Computed properties of Rb2KPdCl5F (Cm)

Rb2KPdCl5F was built from Rb2KPdF6 (I4/m) by replacing 83.3% of the F by Cl in an ordered pattern.

r2SCAN: meta-GGA DFT, gave the structure
HSE06: hybrid DFT, relaxed for itself
PBEsol: plane-wave DFT, relaxed for itself

Computing times, on virtual CPUs of a shared AMD EPYC server
Method | k-points | One run
r2SCAN | 7×7×7 | 4.4 min on 1 CPU
PBEsol | 7×7×7 | 2.4 min on 1 CPU
HSE06 | 7×7×7 | 86 s on 12 CPUs
PBEsol+DMFT (w2dynamics) | 6×6×6 | not given
One run is the wall time to compute the 10-atom cell from scratch, at fixed geometry with those k-points, plus any analysis of its bands, orbitals and charges, which differs between methods. DMFT's k-points and times are for primitive cells, which can have fewer atoms, and one run covers its bands and all the iterations of its loop.

HSE06 tends to make a metal's bands too wide and its moments too large, so a GGA is often nearer to measurement. The density of states is a broadened average over interpolated bands, and can be 20% or more from the value at the Fermi level itself.

Property | r2SCAN | HSE06 | PBEsol
Formation energy (eV/atom) | −1.730 | −1.570 | −1.538
Volume per atom (Å³) | 27.35 | 28.04 | 26.63
Bulk modulus (GPa) | n/a | n/a | 21
Density of states within 0.4 eV of E_F (states/eV per atom) | 0.29 | 0.27 | 0.31

It has no band gap in r2SCAN, and the states at the Fermi level are mainly Cl p and Pd d. It has none in HSE06 either. Dynamical mean-field theory (PBEsol+DMFT in w2dynamics; U = 5.2 eV and J = 0.7 eV on Pd d; a static U of 4 eV on Cl p and 12 eV on F p) describes the paramagnet at 600 K. Such results depend on U and J, and a gap is typically 0.6 eV off. The paramagnet is an insulator, whose states are 40% Pd d just below the gap and 46% just above. It has a gap of about 0.3 eV and no large unscreened d moment.

At 0 K, r2SCAN finds no imaginary vibration at the zone centre, though the machine-learned potential PET-MAD-S 1.6 finds almost no stiffness against one strain. Its r2SCAN energy of mixing from Rb2KPdF6 and Rb2KPdCl6 in the I4/m structure is −5 meV/atom.

The crystal is monoclinic (Cm). Its primitive cell in POSCAR format:
Rb2KPdCl5F
1.0
-3.4789 3.1875 5.5482
3.4789 -3.1875 5.5482
3.8488 3.5583 -5.5482
Cl F K Rb Pd
5 1 1 2 1
Direct
0.2619 0.2746 0.0032
0.7286 0.7412 0.0032
0.3348 0.2298 0.5646
0.6283 0.7833 0.4116
0.795 0.3393 0.1343
0.2124 0.6358 0.8482
0.0335 0.9526 0.9861
0.781 0.2923 0.5301
0.2378 0.7491 0.5301
0.4867 0.502 0.9887